Relaxed structures: MoSTe

The amount of Re in MoSTe was varied, by putting it in place of one Mo atom (next to 6 Te) in cells of 36 and 12 atoms. In each cell the atoms and the lattice relaxed.

Re substituting for Mo (next to 6 Te) in MoSTe (P-3m1), 8.33% Re, spin-polarized, relaxed in PBE+D3(BJ) (VASP):
{"group": "P31m", "cell": {"a": 5.727, "c": 25.779}, "sites": [["Mo", "1a", 0, 0, 0.6148], ["Mo", "2b", "1/3", "2/3", 0.136], ["Mo", "2b", "1/3", "2/3", 0.6148], ["Mo", "3c", 0, 0.3333, 0.3847], ["Mo", "3c", 0, 0.3337, 0.8646], ["Re", "1a", 0, 0, 0.136], ["S", "1a", 0, 0, 0.3263], ["S", "1a", 0, 0, 0.4434], ["S", "2b", "1/3", "2/3", 0.3261], ["S", "2b", "1/3", "2/3", 0.4434], ["S", "3c", 0, 0.3333, 0.6734], ["S", "3c", 0, 0.3333, 0.5562], ["Te", "1a", 0, 0, 0.791], ["Te", "1a", 0, 0, 0.9378], ["Te", "2b", "1/3", "2/3", 0.7908], ["Te", "2b", "1/3", "2/3", 0.9381], ["Te", "3c", 0, 0.3311, 0.2099], ["Te", "3c", 0, 0.3313, 0.0621]]}
